Trigonal Ba2PtCu from first principles

The starting structure is a calculated one from the Alexandria database (agm003628845).

Method
Structure relaxed by r2SCAN in our DFT code. Relaxed separately: PBEsol (our DFT code).

Computing times, on virtual CPUs of a shared AMD EPYC server
Method | k-points | One run
r2SCAN (our DFT code) | 9×9×9 | 1.8 min on 1 CPU
PBEsol (our DFT code) | 9×9×9 | 56 s on 1 CPU
rSCAN (GPAW) | 9×9×9 | not given
HSE06 (our DFT code) | 7×7×7 | 2.4 min on 6 CPUs
One run is the wall time to compute the 4-atom cell from scratch, at fixed geometry with those k-points, plus any analysis of its bands, orbitals and charges, which differs between methods.

The plasma energy is the unscreened one, from the bands' slopes on the Fermi surface, which was sampled on a fine grid of its own, and not on the k-mesh. It is not the plasmon's energy, which is shifted by transitions between bands. Among metals that have been measured, Drude fits to optical data mostly come within 10% of such values for simple and noble metals. They are up to about 40% lower for transition metals and their compounds, and lower still for strongly correlated ones. The mean over directions is a root mean square. Spin-orbit coupling can matter with Pt: in tests on metals with 5d elements, it lowered the plasma energy by 5% typically and 17% at most. The resistivity is only the part that phonons cause in a perfect, ordered crystal, by the Boltzmann equation with harmonic phonons and no thermal expansion. In tests, half of 74 compounds measured 1.1 to 2 times r2SCAN's value, or 1.2 to 2.1 times PBEsol's, in part from their defects. A quarter measured more, carbides often several times as much, and a few about a third less than was computed. Spin-orbit coupling is left out, and can matter with Pt: in tests with Ta, W, Re, Ir and Pt, leaving it out put the resistivity 4 to 36% low. The mean over directions is the inverse of the mean conductivity, and is near a polycrystal's value.

Structure
Trigonal, R3m (No. 160, hexagonal axes), with a = 4.502 Å, c = 25.218 Å
Cu 3a (0, 0, 0.7475)
Ba 3a (0, 0, 0.0012), 3a (0, 0, 0.1604)
Pt 3a (0, 0, 0.4140)

Stability
At 0 K, r2SCAN finds no imaginary vibration in a supercell of 256 atoms, though the machine-learned potential SevenNet-0 finds almost no stiffness against one strain.

Properties
Property | r2SCAN | PBEsol
Formation energy (eV/atom) | −0.494 | −0.413
Volume per atom (Å³) | 36.89 | 34.83
Resistivity from phonons at 300 K (mean over directions), in μΩ cm | 35.2 | 41.7
Drude plasma energy (mean over directions), in eV | 3.29 | 3.23

It has no band gap in r2SCAN. It has none in HSE06 either.